Monoclinic MnFe2Ni3 from first principles

The starting structure is that of NiFe (P4/mmm), with 1/3 of the Fe replaced by Mn in one ordered arrangement.

Method
The DFT code relaxed the cell in PBEsol, with the DFT code's soft PAW datasets, plane waves to 420 eV, Gaussian smearing of 0.1 eV. That geometry also served for r2SCAN. A copy was also relaxed with the machine-learned potential PET-OMat-S.

Computing times, on virtual CPUs of a shared Intel Xeon (Granite Rapids) server
Method | k-points | One run
PBEsol | 10×10×5 | 1.9 min on 12 CPUs
r2SCAN | 10×10×5 | 2 min on 12 CPUs
PET-OMat-S | n/a | under 1 s on 1 CPU
One run is the wall time to compute the 12-atom cell from scratch, at fixed geometry with those k-points, plus any analysis of its bands, orbitals and charges, which differs between methods.

The formation energy's elemental references include antiferromagnetic fcc Mn. The spins were started parallel, and another order may lie lower. The k-mesh alone can make changes of about 3% in the density of states, so its trend here is hardly resolved.

Properties
Property | Method and value
Formation energy (eV/atom) | PBEsol gives −0.007, PET-OMat-S gives −0.042
Spin moment per atom (μB) | PBEsol gives 1.50, r2SCAN gives 1.83
Volume per atom (Å³) | PBEsol gives 10.81, PET-OMat-S gives 11.43
Bulk modulus (GPa) | PET-OMat-S gives 123

It has no band gap in PBEsol, and the states at the Fermi level are mainly Fe d, Ni d and Mn d. The force field MEAM disagrees on the bulk modulus, giving 172 GPa.

Stability
At 0 K, PET-OMat-S finds no imaginary vibration in a supercell of 48 atoms.

Structure
The crystal is monoclinic (C2/m). Its primitive cell in fractional coordinates:
a, b, c = 5.532, 5.532, 7.882 Å; α, β, γ = 114.86°, 114.86°, 36.85°
Mn 0.083 0.083 0.2486
Mn 0.917 0.917 0.7514
Fe 0.754 0.754 0.2514
Fe 0.413 0.413 0.2502
Fe 0.587 0.587 0.7498
Fe 0.246 0.246 0.7486
Ni 0.6657 0.6657 0.4978
Ni 0.3343 0.3343 0.5022
Ni 0.5 0.5 0
Ni 0 0 0.5
Ni 0.1675 0.1675 0
Ni 0.8325 0.8325 0